La3FeO6 (Cmc21)

The starting structure is Materials Project mp-1180667.

Method
VASP relaxed the atoms and the lattice in PBE+U, with PBE PAW potentials (O, Fe_pv, La), a 520 eV cutoff, Gaussian smearing of 0.05 eV, U = 5.3 eV on Fe d and 3×3×4 k-points along the computed cell's own vectors. r2SCAN was run once at that geometry, with no U, from the same starting spins. The spins are collinear and spin–orbit coupling is left out, so no moment has an orbital part. An atom's moment is the part within a sphere round it, so the atoms' moments needn't add up to the cell's. In a test, such moments on V to Ni lay typically 0.2 to 0.4 μB from measured ordered moments. In a test, a search of spin orders like the one below ended with antiparallel spins for three in four known antiferromagnets, and with parallel ones for seven in eight ferromagnets.

Computing times, on virtual CPUs of a shared Intel Xeon server
Method | k-points | Work | Runs | Total CPU time
PBE+U (VASP) | 3×3×4 | 1 cell of 20 atoms, relaxed | 3 | 63 min
r2SCAN (VASP) | 3×3×4 | 1 cell of 20 atoms, fixed geometry | 1 | 47 min
A total includes any relaxation, mostly from another method's geometry, and further runs for band edges, spin states, other properties or references, whose cells and meshes can differ.

The PBE+U formation energy is against the pure elements, each relaxed by the same method but with no U on Fe. It includes the fitted corrections of Wang et al. (2021) that the Materials Project uses: −0.687 eV for each O and −2.256 eV for each Fe. In a test on known compounds, such values lay typically 0.05 eV per atom from measured enthalpies, and over 0.18 in one case of ten. It doesn't show whether the crystal is stable against other compounds.

Structure
The crystal is orthorhombic (Cmc21). Its 20-atom cell in fractional coordinates:
a, b, c = 7.592, 7.592, 5.734 Å; α, β, γ = 90°, 90°, 103.04°
O 0.1712 0.1475 0.8021
O 0.8525 0.8288 0.8021
O 0.8288 0.8525 0.3021
O 0.1475 0.1712 0.3021
O 0.6088 0.0861 0.8324
O 0.9139 0.3912 0.8324
O 0.3912 0.9139 0.3324
O 0.0861 0.6088 0.3324
O 0.5454 0.4546 0.8644
O 0.4546 0.5454 0.3644
O 0.2862 0.7138 0.8307
O 0.7138 0.2862 0.3307
Fe 0.3079 0.6921 0.5001
Fe 0.6921 0.3079 0.0001
La 0.413 0.1985 0.5361
La 0.8015 0.587 0.5361
La 0.587 0.8015 0.0361
La 0.1985 0.413 0.0361
La 0.1047 0.8953 0.0737
La 0.8953 0.1047 0.5737

Spin moments in μB, in the same order of atoms:
PBE+U: 0.00 0.00 0.00 0.00 0.15 0.15 0.15 0.15 0.16 0.16 0.12 0.12 4.16 4.16 0.02 0.02 0.02 0.02 0.01 0.01
r2SCAN: 0.00 0.00 0.00 0.00 0.19 0.19 0.19 0.19 0.22 0.22 0.16 0.16 3.94 3.94 0.02 0.02 0.02 0.02 0.01 0.01

Results
Property | Method and value
Net spin moment of the 20-atom cell | PBE+U gives 10.00 μB, r2SCAN gives 10.00 μB
Formation energy | PBE+U gives −3.368 eV/atom
Volume | PBE+U gives 16.10 Å³ per atom

In PBE+U the state given has parallel spins, and a gap at the computed k-points. Its spins started with sizes of 5 μB on Fe. The crystal was first relaxed from a start with parallel spins, and one other pattern of signs was then tried at that geometry. The first state is the one given. The other had antiparallel spins that cancel, and lay 1 meV per atom of Fe above it. So small a difference leaves the true order open. The relaxation kept the symmetry of the atoms and their starting spins. Any distortions of under 0.02 Å were then averaged out.